Relaxed structures: Zn4HfSnO8

One point defect at a time was put into Zn4HfSnO8: O vacancy (next to 2 Hf and 2 Zn); O interstitial; H interstitial. The perfect cell has 28 atoms. Its lattice was held, and the atoms relaxed.

Zn4HfSnO8 (P2/m), relaxed in r2SCAN:
{"group": "P2/m", "cell": {"a": 5.204, "b": 3.253, "c": 9.615, "beta": 90.25}, "sites": [["Hf", "1g", 0.5, 0, 0.5], ["O", "2m", 0.183, 0, 0.3755], ["O", "2m", 0.3077, 0, 0.8753], ["O", "2n", 0.1486, 0.5, 0.1186], ["O", "2n", 0.3566, 0.5, 0.6198], ["Sn", "1a", 0, 0, 0], ["Zn", "2n", 0.0096, 0.5, 0.3223], ["Zn", "2n", 0.4853, 0.5, 0.826]]}

A neutral O vacancy (next to 2 Hf and 2 Zn) in Zn4HfSnO8 (P2/m), 28-atom cell, relaxed in r2SCAN:
27
Lattice="-5.204 -3.2534 0.0113 5.204 -3.2534 -0.0113 -0.0203 -3.2534 9.6153" pbc="T T T"
Sn -5.041 -3.263 0.038
Sn 0.163 -3.243 0.026
Zn -2.413 -4.88 0.652
O 0.967 -4.88 1.182
O 0.884 -1.627 1.204
O -1.392 -3.314 1.333
O 3.812 -3.193 1.322
Zn 2.849 -4.88 1.675
Zn -0.152 -4.88 2.902
Zn 0.089 -1.627 3.111
O 0.715 -6.441 3.786
O -1.973 -4.88 3.802
O 3.211 -4.88 3.762
O 0.715 -3.32 3.786
Hf 2.468 -6.566 4.765
Hf 2.468 -3.195 4.765
O -3.537 -4.88 6.04
O -1.234 -6.512 6.174
O -1.234 -3.249 6.174
Zn -0.106 -4.88 6.295
Zn -0.235 -8.134 6.579
Zn 2.062 -4.88 7.349
Zn -2.577 -4.88 7.929
O -0.646 -4.88 8.523
O -0.595 -8.134 8.586
O -3.294 -6.615 8.647
O 1.91 -6.399 8.635

A neutral O vacancy (next to 2 Hf and 2 Zn) in Zn4HfSnO8 (P2/m), 28-atom cell, relaxed in PBEsol:
27
Lattice="-5.1962 -3.2558 0.0153 5.1962 -3.2558 -0.0153 -0.0276 -3.2558 9.5917" pbc="T T T"
Sn -5.032 -3.266 0.041
Sn 0.164 -3.245 0.026
Zn -2.41 -4.884 0.635
O 0.973 -4.884 1.185
O 0.884 -1.628 1.212
O -1.392 -3.323 1.342
O 3.804 -3.189 1.326
Zn 2.856 -4.884 1.671
Zn -0.163 -4.884 2.893
Zn 0.088 -1.628 3.12
O 0.7 -6.44 3.785
O -1.985 -4.884 3.791
O 3.194 -4.884 3.755
O 0.7 -3.327 3.785
Hf 2.457 -6.572 4.752
Hf 2.457 -3.196 4.752
O -3.531 -4.884 6.033
O -1.231 -6.519 6.153
O -1.231 -3.248 6.153
Zn -0.113 -4.884 6.271
Zn -0.239 -8.139 6.554
Zn 2.059 -4.884 7.317
Zn -2.584 -4.884 7.918
O -0.652 -4.884 8.487
O -0.607 -8.139 8.558
O -3.281 -6.625 8.628
O 1.915 -6.398 8.612

A neutral O vacancy (next to 2 Hf and 2 Zn) in Zn4HfSnO8 (P2/m), 28-atom cell, relaxed in r2SCAN+rVV10:
27
Lattice="-5.1905 -3.2468 0.0121 5.1905 -3.2468 -0.0121 -0.0217 -3.2468 9.5717" pbc="T T T"
Sn -5.014 -3.258 0.039
Sn 0.176 -3.236 0.027
Zn -2.395 -4.87 0.631
O 0.978 -4.87 1.175
O 0.896 -1.623 1.209
O -1.373 -3.312 1.342
O 3.818 -3.182 1.33
Zn 2.852 -4.87 1.665
Zn -0.18 -4.87 2.871
Zn 0.08 -1.623 3.1
O 3.195 -4.87 3.746
O 0.686 -6.419 3.782
O -1.995 -4.87 3.773
O 0.686 -3.321 3.782
Hf 2.445 -6.55 4.742
Hf 2.445 -3.19 4.742
O -3.541 -4.87 6.016
O -1.246 -6.492 6.158
Zn -0.094 -4.87 6.239
O -1.246 -3.249 6.158
Zn -0.246 -8.117 6.546
Zn 2.067 -4.87 7.308
Zn -2.552 -4.87 7.878
O -0.631 -4.87 8.486
O -0.596 -8.117 8.55
O -3.267 -6.604 8.61
O 1.924 -6.384 8.598

A neutral O interstitial in Zn4HfSnO8 (P2/m), 28-atom cell, relaxed in r2SCAN:
29
Lattice="-5.204 -3.2534 0.0113 5.204 -3.2534 -0.0113 -0.0203 -3.2534 9.6153" pbc="T T T"
Sn -5.155 -3.254 0.031
Sn 0.032 -3.254 0.079
O 0.816 -4.9 1.166
O 3.626 -3.254 1.194
O 0.816 -1.607 1.166
O -1.574 -3.254 1.258
Zn -2.498 -4.888 1.712
Zn 2.706 -4.873 1.701
Zn 0.041 -4.873 3.114
Zn 0.041 -1.634 3.114
O 0.986 -3.254 3.501
O 0.91 -6.507 3.649
O -1.848 -4.854 3.681
O 3.356 -4.908 3.669
Hf 2.531 -6.507 4.812
Hf 2.563 -3.254 4.78
O -3.473 -4.945 5.849
O 1.731 -4.816 5.838
O -0.68 -3.254 5.886
O -1.058 -6.507 6.105
Zn 0.016 -7.995 6.668
Zn 0.016 -5.02 6.668
O 3.345 -6.507 6.777
Zn -2.652 -4.87 7.943
Zn 2.552 -4.891 7.932
O -3.578 -6.507 8.41
O 1.512 -6.507 8.379
O -0.743 -8.114 8.546
O -0.743 -4.9 8.546

A neutral O interstitial in Zn4HfSnO8 (P2/m), 28-atom cell, relaxed in PBEsol:
29
Lattice="-5.1962 -3.2558 0.0153 5.1962 -3.2558 -0.0153 -0.0276 -3.2558 9.5917" pbc="T T T"
Sn -5.146 -3.256 0.033
Sn 0.033 -3.256 0.081
O 0.812 -4.905 1.176
O 3.611 -3.256 1.186
O 0.812 -1.607 1.176
O -1.584 -3.256 1.252
Zn -2.492 -4.891 1.705
Zn 2.704 -4.877 1.69
Zn 0.038 -4.876 3.115
Zn 0.038 -1.636 3.115
O 0.976 -3.256 3.496
O 0.891 -6.512 3.654
O -1.851 -4.851 3.67
O 3.345 -4.917 3.655
Hf 2.522 -6.512 4.799
Hf 2.565 -3.256 4.759
O -3.465 -4.956 5.831
O 1.731 -4.812 5.816
O -0.695 -3.256 5.896
O -1.05 -6.512 6.079
Zn 0.022 -7.996 6.644
Zn 0.022 -5.028 6.644
O 3.316 -6.512 6.767
Zn -2.656 -4.876 7.928
Zn 2.541 -4.892 7.913
O -3.571 -6.512 8.386
O 1.509 -6.512 8.353
O -0.745 -8.12 8.514
O -0.745 -4.904 8.514

A neutral O interstitial in Zn4HfSnO8 (P2/m), 28-atom cell, relaxed in r2SCAN+rVV10:
29
Lattice="-5.1905 -3.2468 0.0121 5.1905 -3.2468 -0.0121 -0.0217 -3.2468 9.5717" pbc="T T T"
Sn -5.148 -3.247 0.031
Sn 0.034 -3.247 0.081
O 0.809 -4.892 1.163
O 3.611 -3.247 1.192
O 0.809 -1.602 1.163
O -1.572 -3.247 1.257
Zn -2.498 -4.876 1.705
Zn 2.692 -4.865 1.693
Zn 0.036 -4.865 3.101
Zn 0.036 -1.63 3.101
O 0.98 -3.247 3.483
O 0.905 -6.494 3.635
O 3.344 -4.896 3.652
O -1.846 -4.845 3.664
Hf 2.53 -6.494 4.792
Hf 2.558 -3.247 4.756
O -3.458 -4.934 5.832
O 1.733 -4.808 5.82
O -0.664 -3.247 5.835
O -1.055 -6.494 6.079
Zn 0.017 -7.98 6.639
Zn 0.017 -5.008 6.639
O 3.357 -6.494 6.748
Zn -2.646 -4.864 7.903
Zn 2.545 -4.877 7.891
O 1.51 -6.494 8.336
O -3.578 -6.494 8.367
O -0.746 -8.094 8.508
O -0.746 -4.894 8.508

A neutral H interstitial in Zn4HfSnO8 (P2/m), 28-atom cell, relaxed in r2SCAN:
29
Lattice="-5.204 -3.2534 0.0113 5.204 -3.2534 -0.0113 -0.0203 -3.2534 9.6153" pbc="T T T"
Sn 0.099 -3.253 0.013
O 0.86 -4.899 1.155
O -1.507 -3.253 1.235
O 3.687 -3.253 1.22
O 0.86 -1.608 1.155
Zn -2.443 -4.878 1.635
Zn 2.761 -4.883 1.623
Zn 0.092 -4.896 3.018
Zn 0.092 -1.611 3.018
O 3.402 -4.877 3.645
O 0.964 -3.253 3.609
O -1.802 -4.884 3.657
O 0.913 -6.507 3.801
Hf 2.558 -3.253 4.737
Hf -2.438 -3.253 4.82
H -0.02 -6.507 4.964
O -0.653 -6.507 5.778
O -3.213 -4.903 5.962
O 1.991 -4.858 5.951
O -0.817 -3.253 5.979
Zn 0.107 -8.19 6.626
Zn 0.107 -4.824 6.626
Zn -2.605 -4.88 7.992
Zn 2.599 -4.88 7.981
O -3.581 -6.507 8.339
O 1.659 -6.507 8.368
O -0.709 -8.108 8.451
O -0.709 -4.906 8.451
Sn -5.15 -6.507 9.619

A neutral H interstitial in Zn4HfSnO8 (P2/m), 28-atom cell, relaxed in PBEsol:
29
Lattice="-5.1962 -3.2558 0.0153 5.1962 -3.2558 -0.0153 -0.0276 -3.2558 9.5917" pbc="T T T"
Sn 0.096 -3.256 0.014
O 0.857 -4.903 1.165
O -1.513 -3.256 1.242
O 3.674 -3.256 1.217
O 0.857 -1.608 1.165
Zn -2.438 -4.883 1.632
Zn 2.758 -4.884 1.617
Zn 0.084 -4.893 3.018
Zn 0.084 -1.619 3.018
O 3.387 -4.883 3.635
O 0.958 -3.256 3.607
O -1.81 -4.884 3.65
O 0.885 -6.512 3.815
Hf 2.556 -3.256 4.735
Hf -2.432 -3.256 4.815
H 0.008 -6.512 4.905
O -0.657 -6.512 5.752
O 1.987 -4.865 5.936
O -3.209 -4.902 5.951
O -0.812 -3.256 5.962
Zn 0.099 -8.183 6.596
Zn 0.099 -4.84 6.596
Zn -2.61 -4.882 7.979
Zn 2.586 -4.886 7.963
O -3.567 -6.512 8.326
O 1.651 -6.512 8.338
O -0.714 -8.115 8.42
O -0.714 -4.908 8.42
Sn -5.148 -6.512 9.597

A neutral H interstitial in Zn4HfSnO8 (P2/m), 28-atom cell, relaxed in r2SCAN+rVV10:
29
Lattice="-5.1905 -3.2468 0.0121 5.1905 -3.2468 -0.0121 -0.0217 -3.2468 9.5717" pbc="T T T"
Sn 0.099 -3.247 0.015
O 0.857 -4.89 1.149
O 0.857 -1.604 1.149
O -1.503 -3.247 1.236
O 3.675 -3.247 1.216
Zn -2.441 -4.868 1.63
Zn 2.75 -4.872 1.618
Zn 0.087 -4.886 3.004
Zn 0.087 -1.608 3.004
O -1.8 -4.876 3.639
O 3.391 -4.864 3.627
O 0.958 -3.247 3.589
O 0.909 -6.494 3.783
Hf 2.552 -3.247 4.719
Hf -2.43 -3.247 4.799
H -0.017 -6.494 4.933
O -0.654 -6.494 5.751
O -3.202 -4.889 5.939
O 1.989 -4.851 5.927
O -0.808 -3.247 5.953
Zn 0.11 -8.169 6.596
Zn 0.11 -4.818 6.596
Zn 2.594 -4.87 7.946
Zn -2.597 -4.87 7.958
O -3.575 -6.494 8.295
O 1.65 -6.494 8.322
O -0.709 -8.09 8.414
O -0.709 -4.897 8.414
Sn -5.14 -6.494 9.574
